Relaxed structures: Cs2HgS2

Biaxial strain was applied to Cs2HgS2 in the (010) plane. Positive strain is tensile. The atoms and the rest of the lattice relaxed, so that the only stress is the imposed one.

Cs2HgS2 (Pbam), relaxed in LDA (SIESTA):
{"group": "Pbam", "cell": {"a": 7.776, "b": 9.544, "c": 4.43}, "sites": [["Cs", "4h", 0.1036, 0.329, 0.5], ["Hg", "2a", 0, 0, 0], ["S", "4g", 0.2239, 0.592, 0]]}

Cs2HgS2 (Pbam), -2.4% biaxial strain in the (010) plane, relaxed in PBEsol (VASP):
{"group": "P2_1/c", "cell": {"a": 4.415, "b": 10.348, "c": 7.728, "beta": 90.01}, "sites": [["Cs", "4e", 0.5, 0.1619, 0.6093], ["Hg", "2a", 0, 0, 0], ["S", "4e", 0.0001, 0.5988, 0.2324]]}

Cs2HgS2 (Pbam), -1.2% biaxial strain in the (010) plane, relaxed in PBEsol (VASP):
{"group": "P2_1/c", "cell": {"a": 4.469, "b": 10.217, "c": 7.823, "beta": 90.01}, "sites": [["Cs", "4e", 0.5, 0.1643, 0.6068], ["Hg", "2a", 0, 0, 0], ["S", "4e", 0, 0.5958, 0.2327]]}

Cs2HgS2 (Pbam), +1.2% biaxial strain in the (010) plane, relaxed in PBEsol (VASP):
{"group": "P2_1/c", "cell": {"a": 4.578, "b": 9.987, "c": 8.013, "beta": 90.01}, "sites": [["Cs", "4e", 0.5, 0.1682, 0.6045], ["Hg", "2a", 0, 0, 0], ["S", "4e", 0, 0.5907, 0.2343]]}

Cs2HgS2 (Pbam), +2.4% biaxial strain in the (010) plane, relaxed in PBEsol (VASP):
{"group": "P2_1/c", "cell": {"a": 4.632, "b": 9.89, "c": 8.108, "beta": 90.01}, "sites": [["Cs", "4e", 0.4999, 0.1696, 0.6047], ["Hg", "2a", 0, 0, 0], ["S", "4e", 0, 0.5888, 0.2357]]}

Cs2HgS2 (Pbam), +2.4% biaxial strain in the (010) plane, relaxed in LDA (SIESTA):
{"group": "Pbam", "cell": {"a": 7.913, "b": 9.295, "c": 4.532}, "sites": [["Cs", "4h", 0.096, 0.3215, 0.5], ["Hg", "2a", 0, 0, 0], ["S", "4g", 0.2237, 0.5844, 0]]}

Cs2HgS2 (Pbam), +2.4% biaxial strain in the (010) plane, other dimensions held, relaxed in PBEsol (VASP):
{"group": "P2_1/c", "cell": {"a": 4.632, "b": 10.096, "c": 8.108, "beta": 90.01}, "sites": [["Cs", "4e", 0.5, 0.1677, 0.6057], ["Hg", "2a", 0, 0, 0], ["S", "4e", 0, 0.5901, 0.2372]]}
